Relaxed structures: ScVO4

In ScVO4, one V atom in 6 was replaced by Zn or Se. All runs used one cell of 36 atoms, in which the atoms and the lattice relaxed.

Zn substituting for V in ScVO4 (I41/amd), 1 in 6, spin-polarized, relaxed in r2SCAN:
{"group": "I-4m2", "cell": {"a": 6.775, "c": 18.666}, "sites": [["O", "8i", 0, 0.1933, 0.6096], ["O", "8i", 0, 0.1934, 0.2732], ["O", "8i", 0, 0.1944, 0.943], ["O", "8i", 0, 0.3044, 0.8192], ["O", "8i", 0, 0.3052, 0.4753], ["O", "8i", 0, 0.3079, 0.1417], ["Sc", "2b", 0, 0, 0.5], ["Sc", "2c", 0, 0.5, 0.25], ["Sc", "4e", 0, 0, 0.1625], ["Sc", "4f", 0, 0.5, 0.5834], ["V", "2a", 0, 0, 0], ["V", "4e", 0, 0, 0.3317], ["V", "4f", 0, 0.5, 0.0827], ["Zn", "2d", 0, 0.5, 0.75]]}

Zn substituting for V in ScVO4 (I41/amd), 1 in 6, spin-polarized, relaxed in PBEsol:
{"group": "I-4m2", "cell": {"a": 6.772, "c": 18.408}, "sites": [["O", "8i", 0, 0.192, 0.607], ["O", "8i", 0, 0.1926, 0.2735], ["O", "8i", 0, 0.1963, 0.9428], ["O", "8i", 0, 0.305, 0.4747], ["O", "8i", 0, 0.3058, 0.8201], ["O", "8i", 0, 0.3069, 0.1433], ["Sc", "2b", 0, 0, 0.5], ["Sc", "2c", 0, 0.5, 0.25], ["Sc", "4e", 0, 0, 0.1681], ["Sc", "4f", 0, 0.5, 0.5841], ["V", "2a", 0, 0, 0], ["V", "4e", 0, 0, 0.3335], ["V", "4f", 0, 0.5, 0.0837], ["Zn", "2d", 0, 0.5, 0.75]]}

Se substituting for V in ScVO4 (I41/amd), 1 in 6, spin-polarized, relaxed in r2SCAN:
{"group": "I-4m2", "cell": {"a": 6.785, "c": 18.461}, "sites": [["O", "8i", 0, 0.1916, 0.6063], ["O", "8i", 0, 0.1919, 0.2743], ["O", "8i", 0, 0.193, 0.9412], ["O", "8i", 0, 0.3073, 0.1432], ["O", "8i", 0, 0.3076, 0.4752], ["O", "8i", 0, 0.3099, 0.8153], ["Sc", "2b", 0, 0, 0.5], ["Sc", "2c", 0, 0.5, 0.25], ["Sc", "4e", 0, 0, 0.1671], ["Sc", "4f", 0, 0.5, 0.5805], ["Se", "2d", 0, 0.5, 0.75], ["V", "2a", 0, 0, 0], ["V", "4e", 0, 0, 0.3343], ["V", "4f", 0, 0.5, 0.0841]]}

Se substituting for V in ScVO4 (I41/amd), 1 in 6, spin-polarized, relaxed in PBEsol (doubtful):
{"group": "I-4m2", "cell": {"a": 6.775, "c": 18.332}, "sites": [["O", "8i", 0, 0.1916, 0.0653], ["O", "8i", 0, 0.1929, 0.7255], ["O", "8i", 0, 0.1932, 0.3936], ["O", "8i", 0, 0.3062, 0.1909], ["O", "8i", 0, 0.3074, 0.5242], ["O", "8i", 0, 0.3076, 0.856], ["Sc", "2b", 0, 0, 0.5], ["Sc", "2d", 0, 0.5, 0.75], ["Sc", "4e", 0, 0, 0.1701], ["Sc", "4f", 0, 0.5, 0.0831], ["Se", "2a", 0, 0, 0], ["V", "2c", 0, 0.5, 0.25], ["V", "4e", 0, 0, 0.3342], ["V", "4f", 0, 0.5, 0.5844]]}
